Tetragonal Pb2CdSTe2 from first principles

The starting structure is that of PbTe (Fm-3m), with 1/3 of the Te replaced by S and 1/3 of the Pb replaced by Cd in one ordered arrangement.

Structure relaxed by r2SCAN in the program VASP. Also run on that structure: the hybrid HSE06 (VASP). Relaxed separately: PBEsol (VASP) and the machine-learned potential SevenNet-0.

Computing times, on virtual CPUs of a shared AMD EPYC server
Method | k-points | One run
r2SCAN (VASP) | 9×9×9 | not given
r2SCAN (GPAW) | 9×9×9 | 29 min on 8 CPUs
PBEsol (VASP) | 9×9×9 | not given
revTPSS (VASP) | 9×9×9 | not given
TASK (VASP) | 9×9×9 | not given
r2SCANh (VASP) | 5×5×5 | not given
HSE06 (VASP) | 5×5×5 | not given
SevenNet-0 | n/a | under 1 s on 1 CPU
One run is the wall time to compute the 6-atom cell from scratch, at fixed geometry with those k-points, plus any analysis of its bands, orbitals and charges, which differs between methods.

A machine-learned potential finds that this structure, once disturbed, distorts and gains at least 55 meV per atom. Spin-orbit coupling is left out of the properties listed below, though the crystal holds Pb and Te. The formation energy's elemental references include the S8 molecule.

The crystal is tetragonal (I4/mmm). Its primitive cell in POSCAR format:
Pb2CdSTe2
1.0
0 -4.563 0
-4.563 0 0
2.2815 -2.2815 -9.052
S Cd Te Pb
1 1 2 2
Direct
0 0 0
0.5 0.5 0
0.345 0.655 0.3099
0.655 0.345 0.6901
0.8506 0.1494 0.2989
0.1494 0.8506 0.7011

Property | Method and value
Band gap (eV) | r2SCAN gives 0.30, HSE06 gives 0.54, PBEsol gives 0.00
Formation energy (eV/atom) | r2SCAN gives −0.479, PBEsol gives −0.327, SevenNet-0 gives −0.400
Volume per atom (Å³) | r2SCAN gives 31.41, PBEsol gives 29.87, SevenNet-0 gives 32.13
Bulk modulus (GPa) | SevenNet-0 gives 26
Harmonic-mean electron mass (m_e) | r2SCAN gives 0.176
Harmonic-mean hole mass (m_e) | r2SCAN gives 0.14

In r2SCAN the gap is indirect; the valence edge is mainly Te p and Pb s; the conduction edge is mainly Cd s and Pb p. TASK in the program VASP disagrees on the band gap, giving 0.93 eV.

At 0 K, SevenNet-0 finds it unstable, with imaginary vibration at the zone centre (down to 110i cm⁻¹).